Crystal record: Ni6CuInAu4 (Pmm2)

Ni6CuInAu4 was derived from Ni6CuIn5 (Pmm2; itself made from NiIn by substitution) by replacing 80% of the In by Au in an ordered pattern.

We optimised the atoms and lattice with plane-wave PBEsol in VASP, keeping the symmetry. For comparison we relaxed it with the machine-learned potential PET-OMat-S.

Computing times, on virtual CPUs of a shared server
Method | k-points | One run
PBEsol (VASP) | 7×6×3 | 2.1 min on 6 CPUs
r2SCAN (VASP) | 7×6×3 | 4.4 min on 8 CPUs
PET-OMat-S | n/a | under 1 s on 1 CPU
One run is the wall time to compute the 12-atom cell from scratch, at fixed geometry with those k-points, plus any analysis of its bands, orbitals and charges, which differs between methods.

A machine-learned potential finds that this structure, once disturbed, distorts and gains at least 11 meV per atom. The density of states is a broadened average over interpolated bands, and can be 20% or more from the value at the Fermi level itself. The properties listed below are for a state with no moment on Ni.

The crystal is orthorhombic (Pmm2). Its primitive cell in JSON:
{"lattice_angstrom": [[4.2603, 0.0, 0.0], [0.0, 4.9661, 0.0], [0.0, 0.0, 8.6034]], "species": ["Ni", "Ni", "Ni", "Ni", "Ni", "Ni", "Cu", "Au", "Au", "Au", "Au", "In"], "fractional": [[0.0, 0.246, 0.252], [0.0, 0.5, 0.9929], [0.0, 0.2406, 0.7489], [0.0, 0.7594, 0.7489], [0.0, 0.0, 0.5086], [0.0, 0.754, 0.252], [0.5, 0.0, 0.6729], [0.5, 0.5, 0.8083], [0.0, 0.0, 0.0003], [0.5, 0.0, 0.3534], [0.0, 0.5, 0.5022], [0.5, 0.5, 0.1595]]}

At 0 K, PET-OMat-S finds it unstable, with imaginary vibration at the zone centre (down to 32i cm⁻¹). In PBEsol it is unstable against its elements.

Formation energy (eV/atom): PBEsol gives 0.134, PET-OMat-S gives 0.103
Volume per atom (Å³): PBEsol gives 15.17, PET-OMat-S gives 15.90
Density of states within 0.4 eV of E_F (states/eV per atom): PBEsol gives 0.88

It has no band gap in PBEsol, and the states at the Fermi level are mainly Ni d.